Relaxed structures: Co3Pt2Ni2

In Co3Pt2Ni2, every Ni atom was replaced by Mn, Cu or Pd. Each began in the structure of Co3Pt2Ni2, and the atoms and the lattice relaxed within its symmetry.

Co3Pt2Ni2 (I4/mmm), spin-polarized, relaxed in r2SCAN (VASP):
{"group": "I4/mmm", "cell": {"a": 2.648, "c": 24.371}, "sites": [["Co", "2a", 0, 0, 0], ["Co", "4e", 0, 0, 0.4352], ["Ni", "4e", 0, 0, 0.2822], ["Pt", "4e", 0, 0, 0.1416]]}

Co3Pt2Pd2 (I4/mmm), held on the lattice of Co3Pt2Ni2, spin-polarized, relaxed in PBE (VASP):
{"group": "I4/mmm", "cell": {"a": 2.653, "c": 24.692}, "sites": [["Co", "2a", 0, 0, 0], ["Co", "4e", 0, 0, 0.4408], ["Pd", "4e", 0, 0, 0.2897], ["Pt", "4e", 0, 0, 0.1297]]}
